Relaxed structures: CaPd6Sn6

In CaPd6Sn6, one Sn atom in 12 (site 2 of 3) was replaced by In or Sb. All runs used one cell of 26 atoms, in which the atoms and the lattice relaxed.

CaPd6Sn6 (C2/m), relaxed in r2SCAN:
{"group": "C2/m", "cell": {"a": 10.56, "b": 9.889, "c": 5.742, "beta": 122.72}, "sites": [["Ca", "2a", 0, 0, 0], ["Pd", "4e", 0.25, 0.25, 0], ["Pd", "4f", 0.25, 0.25, 0.5], ["Pd", "4i", 0.2482, 0.5, 0.2481], ["Sn", "4g", 0, 0.3354, 0], ["Sn", "4h", 0, 0.1678, 0.5], ["Sn", "4i", 0.1599, 0.5, 0.659]]}

CaPd6Sn6 (C2/m), relaxed in PBEsol:
{"group": "C2/m", "cell": {"a": 10.511, "b": 9.789, "c": 5.677, "beta": 122.49}, "sites": [["Ca", "2a", 0, 0, 0], ["Pd", "4e", 0.25, 0.25, 0], ["Pd", "4f", 0.25, 0.25, 0.5], ["Pd", "4i", 0.2495, 0, 0.7492], ["Sn", "4g", 0, 0.3363, 0], ["Sn", "4h", 0, 0.1687, 0.5], ["Sn", "4i", 0.1602, 0.5, 0.6596]]}

CaPd6Sn6 (C2/m), relaxed in HSE06:
{"group": "C2/m", "cell": {"a": 10.534, "b": 9.883, "c": 5.739, "beta": 122.74}, "sites": [["Ca", "2a", 0, 0, 0], ["Pd", "4e", 0.25, 0.25, 0], ["Pd", "4f", 0.25, 0.25, 0.5], ["Pd", "4i", 0.2486, 0, 0.7486], ["Sn", "4g", 0, 0.3379, 0], ["Sn", "4h", 0, 0.1706, 0.5], ["Sn", "4i", 0.1593, 0.5, 0.6581]]}

CaPd6Sn6 (C2/m), relaxed in HISS:
{"group": "C2/m", "cell": {"a": 10.496, "b": 9.868, "c": 5.731, "beta": 122.84}, "sites": [["Ca", "2a", 0, 0, 0], ["Pd", "4e", 0.25, 0.25, 0], ["Pd", "4f", 0.25, 0.25, 0.5], ["Pd", "4i", 0.248, 0, 0.7479], ["Sn", "4g", 0, 0.3385, 0], ["Sn", "4h", 0, 0.1716, 0.5], ["Sn", "4i", 0.1587, 0.5, 0.6576]]}

In substituting for Sn (site 2 of 3) in CaPd6Sn6 (C2/m), 1 in 12, relaxed in r2SCAN:
26
Lattice="-2.8578 -4.4399 -4.9419 -2.8578 -4.4399 4.9419 -5.7494 8.9015 0" pbc="T T T"
Sn -5.733 0.011 -3.317
Pd -4.288 -2.198 -2.497
Pd -7.177 2.219 -2.497
Sn -8.599 0.013 -1.664
Sn -2.866 0.008 -1.664
In -2.858 -4.44 -1.614
Sn -5.702 -5.856 0.002
Sn -5.702 -3.018 -0.013
Pd -8.556 -2.228 -0.002
Pd -2.896 -2.19 0.007
Ca -5.733 0.011 0.009
Pd -8.569 2.211 0.007
Pd -2.909 2.25 -0.002
Sn -5.763 3.039 -0.013
Sn -5.763 5.878 0.002
Sn -2.858 -4.44 1.59
Sn -8.623 0.011 1.685
Sn -2.842 0.01 1.685
Pd -4.28 -6.634 2.483
Pd -7.157 -2.204 2.461
Pd -4.288 -2.214 2.497
Pd -7.177 2.235 2.497
Pd -4.308 2.226 2.461
Pd -7.185 6.655 2.483
Sn -5.733 0.011 3.31
Ca -2.858 -4.44 4.931

In substituting for Sn (site 2 of 3) in CaPd6Sn6 (C2/m), 1 in 12, relaxed in PBEsol:
26
Lattice="-2.8254 -4.4283 -4.8935 -2.8254 -4.4283 4.8935 -5.6877 8.8805 0" pbc="T T T"
Sn -5.669 0.012 -3.293
Pd -4.244 -2.189 -2.463
Pd -7.094 2.213 -2.463
Sn -8.505 0.013 -1.655
Sn -2.833 0.011 -1.655
In -2.825 -4.428 -1.596
Sn -5.643 -5.843 0.002
Sn -5.643 -3.006 -0.011
Pd -8.472 -2.196 -0.001
Pd -2.853 -2.171 0.005
Ca -5.669 0.012 0.011
Pd -8.485 2.195 0.005
Pd -2.866 2.22 -0.001
Sn -5.695 3.03 -0.011
Sn -5.695 5.867 0.002
Sn -2.825 -4.428 1.567
Sn -8.531 0.014 1.674
Sn -2.808 0.01 1.674
Pd -7.078 -2.196 2.439
Pd -4.26 2.22 2.439
Pd -4.231 -6.616 2.457
Pd -4.244 -2.204 2.463
Pd -7.095 2.228 2.463
Pd -7.108 6.64 2.457
Sn -5.669 0.012 3.29
Ca -2.825 -4.428 4.882

In substituting for Sn (site 2 of 3) in CaPd6Sn6 (C2/m), 1 in 12, relaxed in HSE06:
26
Lattice="-2.8523 -4.4312 -4.9383 -2.8523 -4.4312 4.9383 -5.7468 8.8894 0" pbc="T T T"
Sn -5.726 0.014 -3.345
Pd -4.286 -2.185 -2.49
Pd -7.165 2.212 -2.49
Sn -8.59 0.017 -1.693
Sn -2.862 0.01 -1.693
In -2.852 -4.431 -1.595
Sn -5.696 -5.838 0.003
Sn -5.692 -3.016 -0.012
Pd -8.548 -2.186 -0.002
Pd -2.89 -2.154 0.008
Ca -5.726 0.014 0.009
Pd -8.562 2.181 0.008
Pd -2.903 2.213 -0.002
Sn -5.759 3.043 -0.012
Sn -5.755 5.865 0.003
Sn -2.852 -4.431 1.565
Sn -8.613 0.015 1.713
Sn -2.838 0.012 1.713
Pd -4.27 -6.616 2.479
Pd -7.148 -2.198 2.462
Pd -4.285 -2.203 2.491
Pd -7.167 2.23 2.491
Pd -4.304 2.225 2.462
Pd -7.182 6.643 2.479
Sn -5.726 0.014 3.336
Ca -2.852 -4.431 4.924

Sb substituting for Sn (site 2 of 3) in CaPd6Sn6 (C2/m), 1 in 12, relaxed in r2SCAN:
26
Lattice="-2.8689 -4.4476 -4.9436 -2.8689 -4.4476 4.9436 -5.7552 8.9064 0" pbc="T T T"
Ca -2.869 -4.448 -4.919
Sn -5.747 0.006 -3.322
Pd -7.179 -2.212 -2.465
Pd -4.316 -2.206 -2.46
Pd -7.177 2.217 -2.46
Pd -4.314 2.223 -2.465
Sb -2.869 -4.448 -1.663
Sn -8.626 0.007 -1.656
Sn -2.867 0.004 -1.656
Sn -5.755 -5.869 0.001
Sn -5.756 -3.018 0.012
Pd -2.855 -2.267 -0.001
Pd -8.636 -2.227 0.001
Ca -5.747 0.006 -0.018
Pd -2.857 2.238 0.001
Pd -8.638 2.278 -0.001
Sn -5.737 3.029 0.012
Sn -5.738 5.88 0.001
Sn -8.598 0.009 1.643
Sn -2.895 0.002 1.643
Sn -2.869 -4.448 1.668
Pd -4.314 -2.213 2.454
Pd -1.438 -2.222 2.465
Pd -10.055 2.233 2.465
Pd -7.179 2.225 2.454
Sn -5.747 0.006 3.319

Sb substituting for Sn (site 2 of 3) in CaPd6Sn6 (C2/m), 1 in 12, relaxed in PBEsol:
26
Lattice="-2.8346 -4.4392 -4.895 -2.8346 -4.4392 4.895 -5.6843 8.8881 0" pbc="T T T"
Ca -2.835 -4.439 -4.874
Sn -5.677 0.005 -3.297
Pd -7.093 -2.207 -2.442
Pd -4.261 -2.209 -2.44
Pd -7.093 2.219 -2.44
Pd -4.261 2.217 -2.442
Sn -8.518 0.007 -1.65
Sn -2.835 0.003 -1.65
Sb -2.835 -4.439 -1.625
Sn -5.681 -5.862 -0.001
Sn -5.682 -3.009 0.008
Pd -8.529 -2.204 0.001
Pd -2.825 -2.228 0
Ca -5.677 0.005 -0.015
Pd -8.529 2.238 0
Pd -2.825 2.214 0.001
Sn -5.671 3.019 0.008
Sn -5.673 5.872 -0.001
Sn -2.835 -4.439 1.634
Sn -8.494 0.006 1.642
Sn -2.86 0.003 1.642
Pd -4.259 -2.216 2.436
Pd -1.418 -2.217 2.44
Pd -9.936 2.226 2.44
Pd -7.095 2.225 2.436
Sn -5.677 0.005 3.294

Sb substituting for Sn (site 2 of 3) in CaPd6Sn6 (C2/m), 1 in 12, relaxed in HSE06:
26
Lattice="-2.8653 -4.4359 -4.9373 -2.8653 -4.4359 4.9373 -5.7499 8.8841 0" pbc="T T T"
Ca -2.865 -4.436 -4.912
Sn -5.74 0.006 -3.339
Pd -7.17 -2.204 -2.46
Pd -4.306 -2.204 -2.464
Pd -7.175 2.217 -2.464
Pd -4.311 2.216 -2.46
Sn -8.616 0.007 -1.678
Sn -2.864 0.005 -1.678
Sb -2.865 -4.436 -1.631
Sn -5.747 -5.848 -0.001
Sn -5.75 -3.016 0.011
Pd -8.62 -2.195 0.001
Pd -2.858 -2.237 -0.002
Ca -5.74 0.006 -0.016
Pd -8.623 2.249 -0.002
Pd -2.861 2.207 0.001
Sn -5.731 3.028 0.011
Sn -5.733 5.86 -0.001
Sn -2.865 -4.436 1.642
Sn -8.591 0.01 1.667
Sn -2.889 0.002 1.667
Pd -4.307 -2.208 2.456
Pd -1.433 -2.211 2.459
Pd -10.047 2.223 2.459
Pd -7.174 2.221 2.456
Sn -5.74 0.006 3.338

Sb substituting for Sn (site 2 of 3) in CaPd6Sn6 (C2/m), 1 in 12, relaxed in HISS:
26
Lattice="-2.8627 -4.4127 -4.9281 -2.8627 -4.4127 4.9281 -5.7465 8.8388 0" pbc="T T T"
Ca -2.863 -4.413 -4.904
Sn -5.736 0.007 -3.338
Pd -7.163 -2.191 -2.455
Pd -4.3 -2.192 -2.463
Pd -7.172 2.206 -2.463
Pd -4.309 2.204 -2.455
Sn -8.611 0.007 -1.68
Sn -2.861 0.006 -1.68
Sb -2.863 -4.413 -1.626
Sn -5.746 -5.812 -0.001
Sn -5.75 -3.006 0.012
Pd -8.609 -2.181 0.002
Pd -2.86 -2.228 -0.002
Ca -5.736 0.007 -0.017
Pd -8.612 2.242 -0.002
Pd -2.863 2.195 0.002
Sn -5.722 3.019 0.012
Sn -5.726 5.826 -0.001
Sn -2.863 -4.413 1.637
Sn -8.585 0.012 1.669
Sn -2.887 0.002 1.669
Pd -4.304 -2.197 2.454
Pd -1.433 -2.199 2.456
Pd -10.039 2.212 2.456
Pd -7.168 2.21 2.454
Sn -5.736 0.007 3.335
